Crystal record: PbSi5C5Sn (P3)

This crystal was built from GeSi5C5Sn (P3; itself made from SiC by substitution) by replacing Ge by Pb.

Method
PBE: plane-wave DFT (VASP), gave the structure
HSE06@PBE: hybrid DFT (GPAW), at the PBE geometry
PET-OMat-S: machine-learned potential, relaxed for itself

Computing times, on virtual CPUs of a shared server
Method | k-points | One run
PBE (VASP) | 6×6×6 | not given
HSE06@PBE (GPAW) | 4×4×3 | 5.2 min on 2 CPUs
PET-OMat-S | n/a | under 1 s on 1 CPU
One run is the wall time to compute the 12-atom cell from scratch, at fixed geometry with those k-points, plus any analysis of its bands, orbitals and charges, which differs between methods.

The HSE06@PBE k-mesh misses a band edge, which was reached by a step of 0.43 eV along the PBE bands. Spin-orbit coupling is left out of the properties listed below, though the crystal holds Pb. The formation energy's elemental references include diamond-cubic C. In PBE, the conduction edge lies off the points of symmetry and was only roughly located, which at times puts the electron mass 10% or more off. In PBE, the valence edge lies off the points of symmetry and was only roughly located, which at times puts the hole mass 10% or more off.

Structure
The crystal is trigonal, P3 (No. 143), with a = 5.814 Å, c = 5.572 Å. Its sites are C 3d (0.2977, 0.3136, 0.136), 1a (0, 0, 0.627), 1c (2/3, 1/3, 0.573); Si 3d (0.3236, 0.2636, 0.477), 1a (0, 0, 0.993), 1b (1/3, 2/3, 0.091); Pb 1b (1/3, 2/3, 0.646); Sn 1c (2/3, 1/3, 0.980). Sn has 4 C at 2.26 Å.

Stability
At 0 K, PET-OMat-S finds no imaginary vibration at the zone centre. In PBE it is unstable against its elements.

Properties
Band gap (eV): PBE gives 1.08, HSE06@PBE gives 1.85
Formation energy (eV/atom): PBE gives 0.348, PET-OMat-S gives 0.356
Volume per atom (Å³): PBE gives 13.59, PET-OMat-S gives 13.60
Bulk modulus (GPa): PET-OMat-S gives 141
Harmonic-mean electron mass (m_e): PBE gives 0.326
Harmonic-mean hole mass (m_e): PBE gives 0.45

In PBE the gap is indirect; the valence edge is mainly C p, Pb p and Si p.